Computed properties of Ga2BiSbS4 (P2)

This crystal was derived from AlBiS2 (P2/c) by replacing Al by Ga, then replacing 50% of the Bi by Sb in an ordered pattern.

Our DFT code relaxed the cell in r2SCAN, with our DFT code's soft PAW datasets, plane waves to 500 eV, Gaussian smearing of 0.1 eV. A copy was also relaxed with the hybrid HSE06 (our DFT code) and PBEsol (our DFT code).

Computing times, on virtual CPUs of a shared AMD EPYC server
Method | k-points | One run
r2SCAN (our DFT code) | 5×11×7 | 2.4 min on 1 CPU
PBEsol (our DFT code) | 5×11×7 | 1.7 min on 1 CPU
r2SCAN+rVV10 (VASP) | 5×11×7 | not given
HSEsol (our DFT code) | 4×9×6 | 2.1 min on 4 CPUs
HSE06 (our DFT code) | 4×9×6 | 77 s on 6 CPUs
One run is the wall time to compute the 8-atom cell from scratch, at fixed geometry with those k-points, plus any analysis of its bands, orbitals and charges, which differs between methods.

A machine-learned potential finds that this structure, once disturbed, distorts and gains at least 10 meV per atom. The formation energy's elemental references include the S8 molecule. HSE06 tends to make a metal's bands too wide and its moments too large, so a GGA is often nearer to measurement. The density of states is a broadened average over interpolated bands, and can be 20% or more from the value at the Fermi level itself.

Property | Method and value
Formation energy (eV/atom) | r2SCAN gives −0.488, HSE06 gives −0.436, PBEsol gives −0.445
Volume per atom (Å³) | r2SCAN gives 22.24, HSE06 gives 22.10, PBEsol gives 21.76
Bulk modulus (GPa) | PBEsol gives 74
Density of states within 0.4 eV of E_F (states/eV per atom) | r2SCAN gives 0.11, HSE06 gives 0.10, PBEsol gives 0.13
Shear modulus (GPa) | PBEsol gives 20

It has no band gap in r2SCAN, and the states at the Fermi level are mainly Sb p and Bi p. It has none in HSEsol or HSE06 either.

At 0 K, r2SCAN finds it unstable, with imaginary vibration at the zone centre (down to 47i cm⁻¹), though PBEsol finds no imaginary vibration at the zone centre.

The crystal is monoclinic (P2). Its primitive cell in POSCAR format:
Ga2BiSbS4
1.0
8.3963 0 -0.0054
0 3.547 0
-1.4719 0 5.9752
Ga S Sb Bi
2 4 1 1
Direct
0.5 0.7491 0.25
0.5 0.2433 0.75
0.3337 0.2418 0.3617
0.6619 0.7507 0.6359
0.6663 0.2418 0.1383
0.3381 0.7507 0.8641
0 0.193 0.25
0 0.8296 0.75